Relaxed structures: Fe2GaAl

One point defect at a time was put into Fe2GaAl: Al vacancy; Al-on-Fe antisite. The perfect cell has 32 atoms. Its lattice was held, and the atoms relaxed.

Fe2GaAl (P4/mmm), spin-polarized, relaxed in PBEsol:
{"group": "P4/mmm", "cell": {"a": 4.017, "c": 2.862}, "sites": [["Al", "1c", 0.5, 0.5, 0], ["Fe", "2e", 0, 0.5, 0.5], ["Ga", "1a", 0, 0, 0]]}

A neutral Al vacancy in Fe2GaAl (P4/mmm), 32-atom cell, spin-polarized, relaxed in PBEsol:
{"group": "I4/mmm", "cell": {"a": 8.034, "c": 11.448}, "sites": [["Al", "2a", 0, 0, 0], ["Al", "4c", 0, 0.5, 0], ["Al", "4d", 0, 0.5, 0.25], ["Al", "4e", 0, 0, 0.2388], ["Fe", "16n", 0, 0.2275, 0.3842], ["Fe", "16n", 0, 0.2542, 0.1267], ["Ga", "8f", 0.25, 0.25, 0.25], ["Ga", "8h", 0.2419, 0.2419, 0]]}

A neutral Al-on-Fe antisite in Fe2GaAl (P4/mmm), 32-atom cell, spin-polarized, relaxed in PBEsol:
{"group": "Immm", "cell": {"a": 8.034, "b": 8.034, "c": 11.448}, "sites": [["Al", "2a", 0, 0, 0], ["Al", "8l", 0, 0.2498, 0.3755], ["Al", "8l", 0, 0.2615, 0.131], ["Fe", "2b", 0, 0.5, 0.5], ["Fe", "2c", 0, 0, 0.5], ["Fe", "2d", 0, 0.5, 0], ["Fe", "4i", 0, 0, 0.2481], ["Fe", "4j", 0, 0.5, 0.2502], ["Fe", "8k", 0.25, 0.25, 0.25], ["Fe", "8n", 0.2462, 0.2466, 0], ["Ga", "8m", 0.2403, 0.5, 0.37], ["Ga", "8m", 0.2498, 0, 0.3755]]}
